TaVPd (P21/m)

This crystal was modelled from Ta2Pd (P4/nmm) by making a 2 + 2 superlattice of Ta and V (100) planes.

Method
The geometry is from r2SCAN (VASP, 500 eV cutoff) under symmetry constraints. Values from PBEsol (VASP) follow a separate relaxation.

Computing times, on virtual CPUs of a shared Intel Xeon server
Method | k-points | One run
r2SCAN (VASP) | 10×5×4 | 3.8 min on 8 CPUs
PBEsol (VASP) | 10×5×4 | 2.9 min on 6 CPUs
One run is the wall time to compute the 12-atom cell from scratch, at fixed geometry with those k-points, plus any analysis of its bands, orbitals and charges, which differs between methods.

Optical values are for the mean permittivity over polarisations, from direct transitions, broadened by 0.1 eV or more, and lack excitons, local fields and phonons. They have a k-mesh of their own (14×8×6), which can leave them a few per cent off. Free electrons have Gaussian fillings of 0.2 eV here, and an assumed damping of 0.1 eV. In tests on known metals, the reflectance of orange or red light was typically 5 points off, but up to 30 in coloured ones such as copper and gold. In tests on known crystals, the index and extinction at 193 nm were typically 0.1 off, and at times 0.6. The density of states is a broadened average over interpolated bands, and can be 20% or more from the value at the Fermi level itself.

Structure
The crystal is monoclinic (P21/m). Its primitive cell in POSCAR format:
TaVPd
1.0
-3.1492 0 0
0 -0.0125 -6.3885
0 -9.2369 -0.0178
Pd V Ta
4 4 4
Direct
0 0.7303 0.4006
0 0.2666 0.412
0.5 0.9834 0.588
0.5 0.5197 0.5994
0 0.7381 0.082
0.5 0.5119 0.918
0 0.7454 0.7534
0.5 0.5046 0.2466
0 0.2629 0.0819
0.5 0.9871 0.9181
0 0.2528 0.7369
0.5 0.9972 0.2631

Properties
Property | r2SCAN | PBEsol
Formation energy (eV/atom) | −0.201 | −0.195
Volume per atom (Å³) | 15.49 | 15.13
Reflectance at 589 nm (%) | 59.6 | 60.9
Refractive index at 589 nm | 3.49 | 3.55
Extinction coefficient at 193 nm | 2.47 | 2.49
Density of states within 0.4 eV of E_F (states/eV per atom) | 0.87 | 0.90

It has no band gap in r2SCAN, and the states at the Fermi level are mainly V d and Ta d.